Relaxed structures: TaRu2Al

Hydrostatic pressure was applied to TaRu2Al. The atoms and the lattice relaxed at each pressure.

TaRu2Al (Fm-3m), at 5 GPa, relaxed in PBE (VASP):
{"group": "Fm-3m", "cell": {"a": 6.143}, "sites": [["Al", "4b", 0, 0, 0.5], ["Ru", "8c", 0.25, 0.25, 0.25], ["Ta", "4a", 0, 0, 0]]}

TaRu2Al (Fm-3m), at 10 GPa, relaxed in PBE (VASP):
{"group": "Fm-3m", "cell": {"a": 6.105}, "sites": [["Al", "4b", 0, 0, 0.5], ["Ru", "8c", 0.25, 0.25, 0.25], ["Ta", "4a", 0, 0, 0]]}

TaRu2Al (Fm-3m), at 15 GPa, relaxed in PBE (VASP):
{"group": "Fm-3m", "cell": {"a": 6.071}, "sites": [["Al", "4b", 0, 0, 0.5], ["Ru", "8c", 0.25, 0.25, 0.25], ["Ta", "4a", 0, 0, 0]]}
